Hexagonal AlB5Sb6 from first principles

AlB5Sb6 was derived from AlB5N6 (P-62m; itself made from BN by substitution) by replacing N by Sb.

Method
The geometry is from PBE+D3(BJ) (Quantum ESPRESSO, 40 Ry cutoff) under symmetry constraints.

Computing times, on virtual CPUs of a shared server
Method | k-points | One run
PBE+D3(BJ) (Quantum ESPRESSO) | 7×7×4 | 2.1 min on 8 CPUs
r2SCAN+rVV10 (VASP) | 7×7×4 | not given
One run is the wall time to compute the 12-atom cell from scratch, at fixed geometry with those k-points, plus any analysis of its bands, orbitals and charges, which differs between methods.

The cell's proportions changed by 30% as it relaxed. A machine-learned potential finds that this structure, once disturbed, distorts and gains at least 354 meV per atom. The density of states is a broadened average over interpolated bands, and can be 20% or more from the value at the Fermi level itself.

Structure
The crystal is hexagonal (P-62m). Its primitive cell in extended XYZ format, in Å:
12
Lattice="-3.3219 -5.7538 0 6.6439 0 0 0 0 7.1783" pbc="T T T"
B 2.225 0 0
B 3.322 -1.918 3.589
B -1.113 -1.927 0
B 0 -3.836 3.589
B 2.209 -3.827 0
Sb 3.322 -1.918 0
Sb 1.234 -2.137 3.589
Sb 0 -3.836 0
Sb -2.088 -3.617 3.589
Sb 0 0 0
Sb 4.177 0 3.589
Al 0 0 3.589

Properties
Property | PBE+D3(BJ)
Formation energy (eV/atom) | 0.877
Volume per atom (Å³) | 22.87
Density of states within 0.4 eV of E_F (states/eV per atom) | 0.14

It has no band gap in PBE+D3(BJ), and the states at the Fermi level are mainly B p and Sb p. Local-orbital PBE+D3 in the program CP2K disagrees on the volume per atom, giving 24.49 Å³.

Stability
In PBE+D3(BJ) it is unstable against its elements.